Relaxed structures: BeZn4S5

Films of BeZn4S5 with (11-20) faces were cut to different thicknesses. Each has the bulk's composition, and bare surfaces. Indices refer to the conventional cell of the ordered crystal (R3m). On the cubic axes of the simpler crystal in which Be and Zn aren't told apart, (11-20) is of the type {110}. The in-plane lattice was held at the bulk's, and all atoms relaxed.

BeZn4S5 (R3m), relaxed in HSE06:
{"group": "R3m", "cell": {"a": 3.758, "c": 46.186}, "sites": [["Be", "3a", 0, 0, 0.1994], ["S", "3a", 0, 0, 0.1542], ["S", "3a", 0, 0, 0.3503], ["S", "3a", 0, 0, 0.546], ["S", "3a", 0, 0, 0.7524], ["S", "3a", 0, 0, 0.9483], ["Zn", "3a", 0, 0, 0.4009], ["Zn", "3a", 0, 0, 0.5967], ["Zn", "3a", 0, 0, 0.8029], ["Zn", "3a", 0, 0, 0.9989]]}

The (11-20) surface of BeZn4S5 (R3m), 3.7 Å film, relaxed in HSE06:
20
Lattice="15.5431 0.0005 0 -0.9092 6.4466 0 0 0 14.8587" pbc="T T F"
S 14.465 1.15 6.293
S 7.983 2.23 6.345
S 1.684 3.837 6.299
S 10.788 4.911 6.298
S 4.622 6.336 6.728
Zn 12.434 0.474 7.075
Be 6.178 1.779 7.125
Zn -0.338 3.15 7.091
Zn 8.753 4.238 7.062
Zn 2.488 5.743 7.233
Zn 2.942 2.52 7.626
Be 5.723 5.002 7.734
Zn 9.207 1.015 7.797
Zn 11.979 3.697 7.784
Zn -0.793 6.373 7.768
S 5.077 3.112 8.131
S 7.528 5.453 8.514
S 2.139 0.613 8.56
S 11.243 1.688 8.561
S 14.01 4.373 8.566

The (11-20) surface of BeZn4S5 (R3m), 3.7 Å film, relaxed in PBEsol:
20
Lattice="15.3681 -0.0001 0 -0.8992 6.3756 0 0 0 14.8587" pbc="T T F"
S 14.301 1.137 6.286
S 7.901 2.224 6.334
S 1.663 3.78 6.294
S 10.669 4.867 6.29
S 4.56 6.253 6.687
Zn 12.298 0.472 7.097
Be 6.105 1.754 7.133
Zn -0.336 3.111 7.109
Zn 8.664 4.204 7.086
Zn 2.453 5.67 7.233
Zn 2.902 2.482 7.626
Be 5.656 4.942 7.726
Zn 9.113 1.016 7.773
Zn 11.848 3.66 7.762
Zn -0.786 6.298 7.75
S 5.01 3.066 8.172
S 7.452 5.411 8.525
S 2.112 0.593 8.565
S 11.119 1.679 8.569
S 13.851 4.324 8.572

The (11-20) surface of BeZn4S5 (R3m), 3.7 Å film, relaxed in r2SCAN:
20
Lattice="15.464 0 0 -0.9047 6.4151 0 0 0 14.8587" pbc="T T F"
S 14.389 1.147 6.294
S 7.953 2.229 6.347
S 1.668 3.815 6.303
S 10.739 4.891 6.299
S 4.586 6.295 6.71
Zn 12.376 0.47 7.086
Be 6.143 1.766 7.125
Zn -0.339 3.132 7.102
Zn 8.722 4.221 7.077
Zn 2.466 5.713 7.233
Zn 2.918 2.505 7.625
Be 5.691 4.973 7.734
Zn 9.174 1.014 7.782
Zn 11.924 3.678 7.772
Zn -0.792 6.34 7.757
S 5.038 3.088 8.148
S 7.501 5.437 8.512
S 2.121 0.608 8.556
S 11.192 1.684 8.56
S 13.937 4.354 8.565

The (11-20) surface of BeZn4S5 (R3m), 5.6 Å film, relaxed in HSE06:
30
Lattice="15.5431 0.0005 0 -0.9092 6.4466 0 0 0 16.7173" pbc="T T F"
S 14.586 1 6.316
S 1.9 3.601 6.328
S 10.869 4.816 6.317
S 7.972 2.214 6.355
S 4.727 6.266 6.604
Zn 12.428 0.49 6.768
Zn -0.266 3.107 6.775
Zn 8.708 4.312 6.765
Zn 2.544 5.703 6.83
Be 6.114 1.776 6.991
Zn 15.409 0.152 8.359
S 2.21 0.459 8.359
Zn 8.897 1.369 8.359
S 11.239 1.678 8.359
Zn 2.761 2.737 8.359
S 5.129 3.025 8.359
Zn 11.713 3.982 8.359
S 14.07 4.287 8.359
Be 5.47 5.314 8.359
S 7.557 5.52 8.359
Be 6.114 1.776 9.727
Zn 12.428 0.49 9.95
Zn -0.266 3.107 9.942
Zn 2.544 5.703 9.888
Zn 8.708 4.312 9.952
S 4.727 6.266 10.114
S 14.586 1 10.401
S 7.972 2.214 10.362
S 1.9 3.601 10.39
S 10.869 4.816 10.4

The (11-20) surface of BeZn4S5 (R3m), 5.6 Å film, relaxed in PBEsol:
30
Lattice="15.3681 -0.0001 0 -0.8992 6.3756 0 0 0 16.7173" pbc="T T F"
S 14.424 0.984 6.323
S 1.878 3.553 6.333
S 10.763 4.761 6.322
S 7.899 2.188 6.356
S 4.671 6.182 6.597
Zn 12.295 0.48 6.821
Zn -0.259 3.063 6.825
Zn 8.633 4.257 6.814
Zn 2.514 5.628 6.878
Be 6.043 1.755 7.005
Zn 15.22 0.168 8.359
S 2.169 0.466 8.359
Zn 8.782 1.373 8.359
S 11.1 1.678 8.359
Zn 2.71 2.724 8.359
S 5.052 3.005 8.359
Zn 11.573 3.958 8.359
S 13.901 4.255 8.359
Be 5.393 5.237 8.359
S 7.475 5.471 8.359
Be 6.043 1.755 9.712
Zn 2.514 5.628 9.84
Zn 12.295 0.48 9.897
Zn -0.259 3.063 9.892
Zn 8.633 4.257 9.904
S 4.671 6.182 10.121
S 14.424 0.984 10.394
S 7.899 2.188 10.361
S 1.878 3.553 10.384
S 10.763 4.761 10.396

The (11-20) surface of BeZn4S5 (R3m), 5.6 Å film, relaxed in r2SCAN:
30
Lattice="15.464 0 0 -0.9047 6.4151 0 0 0 16.7173" pbc="T T F"
S 14.511 0.995 6.323
S 1.884 3.581 6.334
S 10.823 4.795 6.323
S 7.947 2.209 6.359
S 4.69 6.225 6.594
Zn 12.372 0.484 6.796
Zn -0.264 3.085 6.803
Zn 8.681 4.289 6.793
Zn 2.524 5.667 6.855
Be 6.08 1.766 6.981
Zn 15.323 0.158 8.359
S 2.188 0.461 8.359
Zn 8.855 1.374 8.359
S 11.183 1.679 8.359
Zn 2.736 2.728 8.359
S 5.09 3.006 8.359
Zn 11.653 3.971 8.359
S 13.994 4.273 8.359
Be 5.436 5.279 8.359
S 7.528 5.502 8.359
Be 6.08 1.766 9.737
Zn 12.372 0.484 9.921
Zn -0.264 3.085 9.915
Zn 8.681 4.289 9.925
Zn 2.524 5.667 9.862
S 4.69 6.225 10.123
S 14.511 0.995 10.395
S 7.947 2.209 10.358
S 1.884 3.581 10.383
S 10.823 4.795 10.394

The (11-20) surface of BeZn4S5 (R3m), 7.4 Å film, relaxed in HSE06:
40
Lattice="15.5431 0.0005 0 -0.9092 6.4466 0 0 0 18.576" pbc="T T F"
S 14.606 0.994 6.252
S 7.956 2.216 6.313
S 1.899 3.613 6.256
S 10.844 4.821 6.25
S 4.736 6.255 6.703
Zn 12.476 0.451 6.81
Zn -0.234 3.075 6.824
Zn 8.715 4.283 6.832
Zn 2.567 5.656 6.946
Be 6.149 1.761 7.086
Zn 15.47 0.103 8.207
Zn 8.975 1.312 8.186
Zn 2.803 2.694 8.187
Zn 11.757 3.929 8.183
S 2.248 0.437 8.421
S 11.293 1.642 8.369
S 5.145 3.008 8.393
S 14.086 4.26 8.361
Be 5.495 5.249 8.366
S 7.579 5.488 8.41
S 14.541 1.037 10.215
Be 5.95 2.026 10.21
S 8.034 2.265 10.166
S 1.793 3.661 10.155
S 10.838 4.865 10.207
S 4.69 6.232 10.183
Zn 12.211 0.706 10.393
Zn 15.015 3.326 10.369
Zn 8.521 4.536 10.389
Zn 2.348 5.918 10.389
Be 5.695 4.984 11.49
Zn 3.021 2.432 11.63
Zn 9.17 1.06 11.744
Zn 12.021 3.674 11.766
Zn -0.689 6.298 11.752
S 5.191 3.031 11.873
S 2.354 0.389 12.32
S 11.298 1.598 12.326
S 14.151 4.217 12.324
S 7.501 5.439 12.263

The (11-20) surface of BeZn4S5 (R3m), 7.4 Å film, relaxed in PBEsol:
40
Lattice="15.3681 -0.0001 0 -0.8992 6.3756 0 0 0 18.576" pbc="T T F"
S 14.446 0.977 6.269
S 7.886 2.189 6.323
S 1.874 3.565 6.274
S 10.736 4.765 6.266
S 4.68 6.171 6.696
Zn 12.349 0.436 6.871
Zn -0.227 3.028 6.884
Zn 8.642 4.226 6.888
Zn 2.537 5.578 6.997
Be 6.083 1.737 7.106
Zn 15.286 0.112 8.221
Zn 8.872 1.311 8.2
Zn 2.755 2.677 8.204
Zn 11.618 3.899 8.198
S 2.213 0.44 8.433
S 11.164 1.634 8.385
S 5.072 2.98 8.405
S 13.921 4.222 8.378
Be 5.419 5.181 8.373
S 7.498 5.437 8.421
S 1.763 3.628 10.143
S 14.37 1.034 10.198
Be 5.869 1.993 10.203
S 7.948 2.249 10.155
S 10.714 4.822 10.191
S 4.622 6.168 10.171
Zn 12.068 0.712 10.378
Zn 14.836 3.3 10.355
Zn 8.422 4.499 10.376
Zn 2.306 5.865 10.372
Be 5.633 4.925 11.47
Zn 2.986 2.39 11.579
Zn 9.091 1.038 11.688
Zn 11.899 3.623 11.705
Zn -0.677 6.216 11.692
S 5.13 2.983 11.88
S 2.323 0.377 12.302
S 11.186 1.577 12.31
S 13.997 4.165 12.307
S 7.437 5.377 12.253

The (11-20) surface of BeZn4S5 (R3m), 7.4 Å film, relaxed in r2SCAN:
40
Lattice="15.464 0 0 -0.9047 6.4151 0 0 0 18.576" pbc="T T F"
S 14.532 0.989 6.265
S 7.934 2.209 6.321
S 1.88 3.592 6.269
S 10.799 4.798 6.263
S 4.698 6.214 6.689
Zn 12.422 0.442 6.843
Zn -0.233 3.052 6.857
Zn 8.691 4.258 6.862
Zn 2.546 5.619 6.969
Be 6.115 1.75 7.075
Zn 15.386 0.107 8.214
Zn 8.935 1.315 8.194
Zn 2.777 2.687 8.196
Zn 11.697 3.917 8.192
S 2.229 0.438 8.424
S 11.238 1.64 8.374
S 5.106 2.99 8.39
S 14.012 4.244 8.368
Be 5.462 5.217 8.358
S 7.55 5.468 8.412
S 14.464 1.036 10.208
Be 5.914 2.009 10.218
S 8.003 2.261 10.164
S 1.777 3.645 10.152
S 10.786 4.848 10.201
S 4.653 6.197 10.186
Zn 12.15 0.709 10.384
Zn 14.934 3.314 10.362
Zn 8.482 4.522 10.382
Zn 2.325 5.894 10.38
Be 5.662 4.957 11.501
Zn 2.998 2.411 11.607
Zn 9.143 1.051 11.714
Zn 11.969 3.65 11.733
Zn -0.685 6.259 11.719
S 5.151 3.006 11.887
S 2.333 0.384 12.307
S 11.252 1.591 12.313
S 14.079 4.196 12.311
S 7.481 5.417 12.255
